Relaxed structures: SnO2

Biaxial strain was applied to SnO2 in the (111) plane. Positive strain is tensile. The atoms and the rest of the lattice relaxed, so that the only stress is the imposed one.

SnO2 (Pa-3), -2% biaxial strain in the (111) plane, relaxed in PBE (VASP):
{"group": "R-3", "cell": {"a": 7.172, "c": 9.097}, "sites": [["O", "6c", 0, 0, 0.341], ["O", "18f", 0.0481, 0.7746, 0.114], ["Sn", "3a", 0, 0, 0], ["Sn", "9e", 0, 0.5, 0]]}

SnO2 (Pa-3), -1% biaxial strain in the (111) plane, relaxed in PBE (VASP):
{"group": "R-3", "cell": {"a": 7.245, "c": 9.03}, "sites": [["O", "6c", 0, 0, 0.3401], ["O", "18f", 0.048, 0.7743, 0.1135], ["Sn", "3a", 0, 0, 0], ["Sn", "9e", 0, 0.5, 0]]}

SnO2 (Pa-3), +1% biaxial strain in the (111) plane, relaxed in PBE (VASP):
{"group": "R-3", "cell": {"a": 7.392, "c": 8.896}, "sites": [["O", "6c", 0, 0, 0.3378], ["O", "18f", 0.048, 0.2744, 0.1124], ["Sn", "3a", 0, 0, 0], ["Sn", "9e", 0, 0.5, 0]]}

SnO2 (Pa-3), +2% biaxial strain in the (111) plane, relaxed in PBE (VASP):
{"group": "R-3", "cell": {"a": 7.465, "c": 8.828}, "sites": [["O", "6c", 0, 0, 0.3363], ["O", "18f", 0.0481, 0.2748, 0.1118], ["Sn", "3a", 0, 0, 0], ["Sn", "9e", 0, 0.5, 0]]}

SnO2 (Pa-3), +2% biaxial strain in the (111) plane, other dimensions held, relaxed in PBE (VASP):
{"group": "R-3", "cell": {"a": 7.465, "c": 8.963}, "sites": [["O", "6c", 0, 0, 0.3368], ["O", "18f", 0.0492, 0.275, 0.1122], ["Sn", "3a", 0, 0, 0], ["Sn", "9e", 0, 0.5, 0]]}
